Relaxed structures: Si2GeSn

Films of Si2GeSn with (100) faces were cut to different thicknesses. Hydrogen caps every broken bond. Indices refer to the conventional cell of the ordered crystal (P2/m). The in-plane lattice was held at the bulk's, and all atoms relaxed.

Si2GeSn (P2/m), relaxed in r2SCAN+rVV10:
{"group": "P2/m", "cell": {"a": 7.049, "b": 4.067, "c": 7.091, "beta": 109.46}, "sites": [["Ge", "2m", 0.3194, 0, 0.9223], ["Si", "2m", 0.1884, 0, 0.5595], ["Si", "2n", 0.3192, 0.5, 0.4544], ["Sn", "2n", 0.2023, 0.5, 0.0721]]}

The (100) surface of Si2GeSn (P2/m), 6.7 Å film, hydrogen-capped, relaxed in r2SCAN:
12
Lattice="7.1116 0 0 0 4.0786 0 0 0 20.4553" pbc="T T F"
H 7.027 2.039 6.384
H 3.574 0 6.858
Sn 7.051 2.039 8.106
Si 3.555 0 8.353
Ge 1.255 0 9.015
Si 4.628 2.039 9.055
Ge 1.068 0 11.441
Si 4.806 2.039 11.4
Si 5.88 0 12.103
Sn 2.383 2.039 12.349
H 5.861 0 13.597
H 2.408 2.039 14.072

The (100) surface of Si2GeSn (P2/m), 6.7 Å film, hydrogen-capped, relaxed in PBEsol:
12
Lattice="7.1013 0 0 0 4.0631 0 0 0 20.4553" pbc="T T F"
H 7.008 2.032 6.38
H 3.573 0 6.848
Sn 7.036 2.032 8.11
Si 3.552 0 8.356
Ge 1.254 0 9.016
Si 4.622 2.032 9.058
Ge 1.066 0 11.439
Si 4.798 2.032 11.397
Si 5.869 0 12.099
Sn 2.385 2.032 12.346
H 5.848 0 13.607
H 2.413 2.032 14.075

The (100) surface of Si2GeSn (P2/m), 6.7 Å film, hydrogen-capped, relaxed in r2SCAN+rVV10:
12
Lattice="7.0906 0 0 0 4.0672 0 0 0 20.4553" pbc="T T F"
H 7.008 2.034 6.385
H 3.562 0 6.856
Sn 7.031 2.034 8.108
Si 3.544 0 8.352
Ge 1.251 0 9.018
Si 4.614 2.034 9.057
Ge 1.065 0 11.438
Si 4.792 2.034 11.399
Si 5.862 0 12.104
Sn 2.376 2.034 12.347
H 5.844 0 13.599
H 2.399 2.034 14.07

The (100) surface of Si2GeSn (P2/m), 13.3 Å film, hydrogen-capped, relaxed in r2SCAN:
20
Lattice="7.1116 0 0 0 4.0786 0 0 0 27.1077" pbc="T T F"
H 6.882 2.039 6.304
H 3.638 0 6.967
Sn 6.993 2.039 8.023
Si 3.541 0 8.46
Ge 1.18 0 8.943
Si 4.647 2.039 9.148
Ge 0.969 0 11.373
Si 4.831 2.039 11.503
Sn 2.339 2.039 12.184
Si 5.854 0 12.337
Si 5.904 0 14.771
Sn 2.307 2.039 14.924
Si 6.927 2.039 15.605
Ge 3.677 0 15.734
Si 7.111 2.039 17.96
Ge 3.466 0 18.164
Si 1.105 0 18.648
Sn 4.764 2.039 19.085
H 1.008 0 20.141
H 4.876 2.039 20.803

The (100) surface of Si2GeSn (P2/m), 13.3 Å film, hydrogen-capped, relaxed in PBEsol:
20
Lattice="7.1013 0 0 0 4.0631 0 0 0 27.1077" pbc="T T F"
H 6.856 2.032 6.306
H 3.64 0 6.982
Sn 6.973 2.032 8.031
Si 3.538 0 8.488
Ge 1.176 0 8.954
Si 4.642 2.032 9.169
Ge 0.959 0 11.379
Si 4.83 2.032 11.517
Sn 2.342 2.032 12.186
Si 5.842 0 12.345
Si 5.899 0 14.763
Sn 2.298 2.032 14.922
Si 6.911 2.032 15.59
Ge 3.68 0 15.729
Si 7.099 2.032 17.939
Ge 3.463 0 18.154
Si 1.101 0 18.62
Sn 4.768 2.032 19.076
H 0.999 0 20.126
H 4.885 2.032 20.802

The (100) surface of Si2GeSn (P2/m), 13.3 Å film, hydrogen-capped, relaxed in r2SCAN+rVV10:
20
Lattice="7.0906 0 0 0 4.0672 0 0 0 27.1077" pbc="T T F"
H 6.863 2.034 6.313
H 3.628 0 6.974
Sn 6.974 2.034 8.032
Si 3.531 0 8.469
Ge 1.177 0 8.955
Si 4.635 2.034 9.158
Ge 0.965 0 11.379
Si 4.818 2.034 11.509
Sn 2.332 2.034 12.187
Si 5.836 0 12.341
Si 5.887 0 14.767
Sn 2.3 2.034 14.921
Si 6.905 2.034 15.599
Ge 3.667 0 15.729
Si 7.088 2.034 17.95
Ge 3.455 0 18.153
Si 1.101 0 18.639
Sn 4.749 2.034 19.076
H 1.005 0 20.134
H 4.86 2.034 20.795

The (100) surface of Si2GeSn (P2/m), 20.0 Å film, hydrogen-capped, relaxed in r2SCAN:
28
Lattice="7.1116 0 0 0 4.0786 0 0 0 33.7602" pbc="T T F"
H 6.815 2.039 6.287
H 3.651 0 6.997
Sn 6.961 2.039 8.003
Si 3.526 0 8.489
Ge 1.15 0 8.917
Si 4.637 2.039 9.18
Ge 0.932 0 11.345
Si 4.823 2.039 11.539
Sn 2.308 2.039 12.129
Si 5.846 0 12.387
Si 5.892 0 14.848
Sn 2.263 2.039 14.853
Ge 3.603 0 15.67
Si 6.944 2.039 15.688
Ge 3.366 0 18.09
Si 0.025 2.039 18.072
Si 1.077 0 18.912
Sn 4.706 2.039 18.907
Si 1.123 0 21.373
Sn 4.661 2.039 21.631
Si 2.146 2.039 22.221
Ge 6.037 0 22.415
Si 2.332 2.039 24.58
Ge 5.819 0 24.843
Si 3.443 0 25.271
Sn 0.008 2.039 25.757
H 3.318 0 26.763
H 0.154 2.039 27.473

The (100) surface of Si2GeSn (P2/m), 20.0 Å film, hydrogen-capped, relaxed in PBEsol:
28
Lattice="7.1013 0 0 0 4.0631 0 0 0 33.7602" pbc="T T F"
H 6.788 2.032 6.302
H 3.666 0 7.039
Sn 6.944 2.032 8.024
Si 3.531 0 8.543
Ge 1.151 0 8.94
Si 4.641 2.032 9.224
Ge 0.925 0 11.362
Si 4.834 2.032 11.577
Sn 2.32 2.032 12.134
Si 5.842 0 12.42
Si 5.892 0 14.862
Sn 2.25 2.032 14.852
Ge 3.606 0 15.674
Si 6.93 2.032 15.693
Ge 3.352 0 18.086
Si 0.029 2.032 18.067
Si 1.067 0 18.898
Sn 4.709 2.032 18.908
Si 1.116 0 21.34
Sn 4.639 2.032 21.626
Si 2.125 2.032 22.184
Ge 6.034 0 22.398
Si 2.318 2.032 24.536
Ge 5.808 0 24.821
Si 3.428 0 25.217
Sn 0.015 2.032 25.736
H 3.293 0 26.722
H 0.171 2.032 27.458

The (100) surface of Si2GeSn (P2/m), 20.0 Å film, hydrogen-capped, relaxed in r2SCAN+rVV10:
28
Lattice="7.0906 0 0 0 4.0672 0 0 0 33.7602" pbc="T T F"
H 6.795 2.034 6.305
H 3.646 0 7.017
Sn 6.943 2.034 8.021
Si 3.519 0 8.51
Ge 1.149 0 8.937
Si 4.628 2.034 9.201
Ge 0.929 0 11.359
Si 4.812 2.034 11.557
Sn 2.303 2.034 12.14
Si 5.831 0 12.403
Si 5.877 0 14.854
Sn 2.257 2.034 14.857
Ge 3.594 0 15.673
Si 6.923 2.034 15.691
Ge 3.354 0 18.087
Si 0.025 2.034 18.069
Si 1.072 0 18.906
Sn 4.692 2.034 18.903
Si 1.118 0 21.357
Sn 4.645 2.034 21.62
Si 2.136 2.034 22.203
Ge 6.02 0 22.401
Si 2.32 2.034 24.559
Ge 5.799 0 24.823
Si 3.429 0 25.25
Sn 0.005 2.034 25.739
H 3.303 0 26.743
H 0.153 2.034 27.455
